Relaxed structures: SnGe2Te3

In SnGe2Te3, every Te atom was replaced by S or Se. Each began in the structure of SnGe2Te3, and the atoms and the lattice relaxed within its symmetry.

SnGe2Te3 (I4/mmm), unstable to distortion according to a learned potential, relaxed in PBE (Quantum ESPRESSO):
{"group": "I4/mmm", "cell": {"a": 4.357, "c": 18.434}, "sites": [["Ge", "4e", 0, 0, 0.1683], ["Sn", "2b", 0, 0, 0.5], ["Te", "2a", 0, 0, 0], ["Te", "4e", 0, 0, 0.3282]]}

SnGe2S3 (I4/mmm), unstable to distortion according to a learned potential, relaxed in PBE (Quantum ESPRESSO):
{"group": "I4/mmm", "cell": {"a": 3.954, "c": 16.828}, "sites": [["Ge", "4e", 0, 0, 0.1731], ["S", "2a", 0, 0, 0], ["S", "4e", 0, 0, 0.3256], ["Sn", "2b", 0, 0, 0.5]]}

SnGe2Se3 (I4/mmm), unstable to distortion according to a learned potential, relaxed in PBE (Quantum ESPRESSO):
{"group": "I4/mmm", "cell": {"a": 4.107, "c": 17.438}, "sites": [["Ge", "4e", 0, 0, 0.1709], ["Se", "2a", 0, 0, 0], ["Se", "4e", 0, 0, 0.3275], ["Sn", "2b", 0, 0, 0.5]]}
